Relaxed structures: BaPt3Ag2

In BaPt3Ag2, every Pt atom was replaced by Ni or Au. Each began in the structure of BaPt3Ag2, and the atoms and the lattice relaxed within its symmetry.

BaPt3Ag2 (P6/mmm), relaxed in r2SCAN (our DFT code):
{"group": "P6/mmm", "cell": {"a": 5.572, "c": 4.509}, "sites": [["Ag", "2c", "1/3", "2/3", 0], ["Ba", "1a", 0, 0, 0], ["Pt", "3g", 0, 0.5, 0.5]]}

BaPt3Ag2 (P6/mmm), relaxed in PBEsol (our DFT code):
{"group": "P6/mmm", "cell": {"a": 5.512, "c": 4.476}, "sites": [["Ag", "2c", "1/3", "2/3", 0], ["Ba", "1a", 0, 0, 0], ["Pt", "3g", 0, 0.5, 0.5]]}

BaPt3Ag2 (P6/mmm), relaxed in TM (VASP):
{"group": "P6/mmm", "cell": {"a": 5.524, "c": 4.491}, "sites": [["Ag", "2c", "1/3", "2/3", 0], ["Ba", "1a", 0, 0, 0], ["Pt", "3g", 0, 0.5, 0.5]]}

BaPt3Ag2 (P6/mmm), relaxed in HSE06 (our DFT code):
{"group": "P6/mmm", "cell": {"a": 5.572, "c": 4.524}, "sites": [["Ag", "2c", "1/3", "2/3", 0], ["Ba", "1a", 0, 0, 0], ["Pt", "3g", 0, 0.5, 0.5]]}

BaPt3Ag2 (P6/mmm), relaxed in vdW-DF2 (SIESTA):
{"group": "P6/mmm", "cell": {"a": 5.84, "c": 4.71}, "sites": [["Ag", "2c", "1/3", "2/3", 0], ["Ba", "1a", 0, 0, 0], ["Pt", "3g", 0, 0.5, 0.5]]}

BaNi3Ag2 (P6/mmm), relaxed in PBEsol (our DFT code):
{"group": "P6/mmm", "cell": {"a": 5.329, "c": 4.198}, "sites": [["Ag", "2c", "1/3", "2/3", 0], ["Ba", "1a", 0, 0, 0], ["Ni", "3g", 0, 0.5, 0.5]]}

BaNi3Ag2 (P6/mmm), relaxed in TM (VASP):
{"group": "P6/mmm", "cell": {"a": 5.345, "c": 4.216}, "sites": [["Ag", "2c", "1/3", "2/3", 0], ["Ba", "1a", 0, 0, 0], ["Ni", "3g", 0, 0.5, 0.5]]}

BaNi3Ag2 (P6/mmm), relaxed in HSE06 (our DFT code) (doubtful: a missing or small moment may come from starting with too little spin, or none):
{"group": "P6/mmm", "cell": {"a": 5.424, "c": 4.238}, "sites": [["Ag", "2c", "1/3", "2/3", 0], ["Ba", "1a", 0, 0, 0], ["Ni", "3g", 0, 0.5, 0.5]]}

BaNi3Ag2 (P6/mmm), relaxed in vdW-DF2 (SIESTA):
{"group": "P6/mmm", "cell": {"a": 5.651, "c": 4.425}, "sites": [["Ag", "2c", "1/3", "2/3", 0], ["Ba", "1a", 0, 0, 0], ["Ni", "3g", 0, 0.5, 0.5]]}

BaAu3Ag2 (P6/mmm), relaxed in PBEsol (our DFT code):
{"group": "P6/mmm", "cell": {"a": 5.687, "c": 4.572}, "sites": [["Ag", "2c", "1/3", "2/3", 0], ["Au", "3g", 0, 0.5, 0.5], ["Ba", "1a", 0, 0, 0]]}

BaAu3Ag2 (P6/mmm), relaxed in TM (VASP):
{"group": "P6/mmm", "cell": {"a": 5.703, "c": 4.589}, "sites": [["Ag", "2c", "1/3", "2/3", 0], ["Au", "3g", 0, 0.5, 0.5], ["Ba", "1a", 0, 0, 0]]}

BaAu3Ag2 (P6/mmm), relaxed in HSE06 (our DFT code):
{"group": "P6/mmm", "cell": {"a": 5.768, "c": 4.682}, "sites": [["Ag", "2c", "1/3", "2/3", 0], ["Au", "3g", 0, 0.5, 0.5], ["Ba", "1a", 0, 0, 0]]}

BaAu3Ag2 (P6/mmm), relaxed in vdW-DF2 (SIESTA):
{"group": "P6/mmm", "cell": {"a": 6.158, "c": 4.721}, "sites": [["Ag", "2c", "1/3", "2/3", 0], ["Au", "3g", 0, 0.5, 0.5], ["Ba", "1a", 0, 0, 0]]}

BaNi3Ag2 (P6/mmm), held on the lattice of BaPt3Ag2, spin-polarized, relaxed in r2SCAN (our DFT code):
{"group": "P6/mmm", "cell": {"a": 5.572, "c": 4.508}, "sites": [["Ag", "2c", "1/3", "2/3", 0], ["Ba", "1a", 0, 0, 0], ["Ni", "3g", 0, 0.5, 0.5]]}

BaNi3Ag2 (P6/mmm), held on the lattice of BaPt3Ag2, spin-polarized, relaxed in PBEsol (our DFT code):
{"group": "P6/mmm", "cell": {"a": 5.512, "c": 4.476}, "sites": [["Ag", "2c", "1/3", "2/3", 0], ["Ba", "1a", 0, 0, 0], ["Ni", "3g", 0, 0.5, 0.5]]}

BaNi3Ag2 (P6/mmm), held on the lattice of BaPt3Ag2, spin-polarized, relaxed in TM (VASP) (doubtful):
{"group": "P6/mmm", "cell": {"a": 5.523, "c": 4.491}, "sites": [["Ag", "2c", "1/3", "2/3", 0], ["Ba", "1a", 0, 0, 0], ["Ni", "3g", 0, 0.5, 0.5]]}

BaNi3Ag2 (P6/mmm), held on the lattice of BaPt3Ag2, spin-polarized, relaxed in HSE06 (our DFT code):
{"group": "P6/mmm", "cell": {"a": 5.572, "c": 4.525}, "sites": [["Ag", "2c", "1/3", "2/3", 0], ["Ba", "1a", 0, 0, 0], ["Ni", "3g", 0, 0.5, 0.5]]}

BaNi3Ag2 (P6/mmm), held on the lattice of BaPt3Ag2, spin-polarized, relaxed in vdW-DF2 (SIESTA) (doubtful):
{"group": "P6/mmm", "cell": {"a": 5.84, "c": 4.709}, "sites": [["Ag", "2c", "1/3", "2/3", 0], ["Ba", "1a", 0, 0, 0], ["Ni", "3g", 0, 0.5, 0.5]]}
